Relaxed structures: V6SiAs

In V6SiAs, one As atom in 4 was replaced by Al or Ge. All runs used one cell of 32 atoms, in which the atoms and the lattice relaxed.

Al substituting for As in V6SiAs (Pm-3), 1 in 4, relaxed in r2SCAN (VASP):
{"group": "Im-3", "cell": {"a": 9.415}, "sites": [["Al", "2a", 0, 0, 0], ["As", "6b", 0, 0, 0.5], ["Si", "8c", 0.25, 0.25, 0.25], ["V", "24g", 0, 0.2491, 0.372], ["V", "24g", 0, 0.2518, 0.1274]]}

Al substituting for As in V6SiAs (Pm-3), 1 in 4, relaxed in PBE (VASP):
{"group": "Im-3", "cell": {"a": 9.457}, "sites": [["Al", "2a", 0, 0, 0], ["As", "6b", 0, 0, 0.5], ["Si", "8c", 0.25, 0.25, 0.25], ["V", "24g", 0, 0.2491, 0.3717], ["V", "24g", 0, 0.252, 0.1277]]}

Ge substituting for As in V6SiAs (Pm-3), 1 in 4, relaxed in r2SCAN (VASP):
{"group": "Im-3", "cell": {"a": 9.402}, "sites": [["As", "6b", 0, 0, 0.5], ["Ge", "2a", 0, 0, 0], ["Si", "8c", 0.25, 0.25, 0.25], ["V", "24g", 0, 0.2497, 0.3722], ["V", "24g", 0, 0.2507, 0.1273]]}

Ge substituting for As in V6SiAs (Pm-3), 1 in 4, relaxed in PBE (VASP):
{"group": "Im-3", "cell": {"a": 9.446}, "sites": [["As", "6b", 0, 0, 0.5], ["Ge", "2a", 0, 0, 0], ["Si", "8c", 0.25, 0.25, 0.25], ["V", "24g", 0, 0.2497, 0.3719], ["V", "24g", 0, 0.2508, 0.1276]]}
